Relaxed structures: AuGaTe2

Films of AuGaTe2 with (11-20) faces were cut to different thicknesses. Each has the bulk's composition, and bare surfaces. Indices refer to the conventional cell of the ordered crystal (R3m). The in-plane lattice was held at the bulk's, and all atoms relaxed.

AuGaTe2 (R3m), relaxed in PBEsol (GPAW):
{"group": "R3m", "cell": {"a": 4.449, "c": 21.107}, "sites": [["Au", "3a", 0, 0, 0.0085], ["Ga", "3a", 0, 0, 0.4941], ["Te", "3a", 0, 0, 0.3711], ["Te", "3a", 0, 0, 0.8763]]}

The (11-20) surface of AuGaTe2 (R3m), 4.4 Å film, relaxed in PBEsol (GPAW):
8
Lattice="7.4897 0.0003 0 -2.6429 7.2382 0 0 0 15.2239" pbc="T T F"
Te 6.039 1.333 5.911
Te 1.103 4.517 6.737
Ga 1.771 6.995 7.261
Au 5.737 3.441 7.421
Au 4.416 7.06 7.803
Ga 3.092 3.376 7.962
Te 2.424 0.898 8.487
Te 4.718 4.952 9.313

The (11-20) surface of AuGaTe2 (R3m), 6.7 Å film, relaxed in PBEsol (GPAW):
12
Lattice="7.4897 0.0003 0 -2.6429 7.2382 0 0 0 17.4478" pbc="T T F"
Te 6.136 0.931 6.116
Te 1.244 4.552 6.524
Au -1.09 3.358 7.072
Ga 1.479 7.063 7.225
Au 6.496 0.296 8.724
Te 2.173 0.992 8.724
Ga 2.519 3.743 8.724
Te 4.889 4.784 8.724
Ga 1.479 7.063 10.223
Au -1.09 3.358 10.376
Te 1.244 4.552 10.924
Te 6.136 0.931 11.331

The (11-20) surface of AuGaTe2 (R3m), 8.9 Å film, relaxed in PBEsol (GPAW):
16
Lattice="7.4897 0.0003 0 -2.6429 7.2382 0 0 0 19.6717" pbc="T T F"
Te 6.168 1.091 5.918
Te 1.212 4.572 6.644
Au -1.179 3.393 7.155
Ga 1.774 7.074 7.317
Au 6.893 0.045 8.317
Te 2.327 0.864 8.707
Ga 2.435 3.63 8.757
Te 4.824 4.665 8.913
Te 6.145 1.046 10.759
Ga 3.757 0.011 10.914
Te 1.006 4.483 10.965
Au 5.571 3.664 11.355
Ga 3.095 3.455 12.354
Au -2.501 7.012 12.516
Te 2.533 0.953 13.028
Te 4.847 4.71 13.754
